Hf2Nb (P-3m1)

This crystal was derived from Hf2Ta (P-3m1; itself made from Hf by substitution) by replacing Ta by Nb.

How was it computed?
The geometry is from PBE (GPAW, 500 eV cutoff) under symmetry constraints. Single-point runs followed with r2SCAN (VASP). Values from the machine-learned potential PET-OMat-S follow a separate relaxation.

Computing times, on virtual CPUs of a shared server
Method | k-points | One run
PBE (GPAW) | 14×14×3 | 2 min on 4 CPUs
r2SCAN (VASP) | 14×14×3 | not given
PET-OMat-S | n/a | under 1 s on 1 CPU
One run is the wall time to compute the 6-atom cell from scratch, at fixed geometry with those k-points, plus any analysis of its bands, orbitals and charges, which differs between methods.

A machine-learned potential finds that this structure, once disturbed, distorts and gains at least 85 meV per atom. The density of states is a broadened average over interpolated bands, and can be 20% or more from the value at the Fermi level itself.

Where are the atoms?
The crystal is trigonal (P-3m1). Its primitive cell in POSCAR format:
Hf2Nb
1.0
3.22 0 0
-1.61 2.7886 0
0 0 14.2785
Hf Nb
4 2
Direct
0.3333 0.6667 0.7663
0.6667 0.3333 0.2337
0.3333 0.6667 0.4126
0.6667 0.3333 0.5874
0.6667 0.3333 0.9299
0.3333 0.6667 0.0701

What does the calculation predict?
Method | Formation energy (eV/atom) | Volume per atom (Å³) | Density of states at E_F (states/eV per atom)
PBE | 0.154 | 21.37 | 0.97
PET-OMat-S | 0.147 | 21.32 | n/a
r2SCAN | n/a | n/a | 0.84

It has no band gap in PBE, and the states at the Fermi level are mainly Hf d and Nb d.

What is known of its stability?
At 0 K, PET-OMat-S finds it unstable, with imaginary vibration at the zone centre (down to 68i cm⁻¹). In PBE it is unstable against its elements.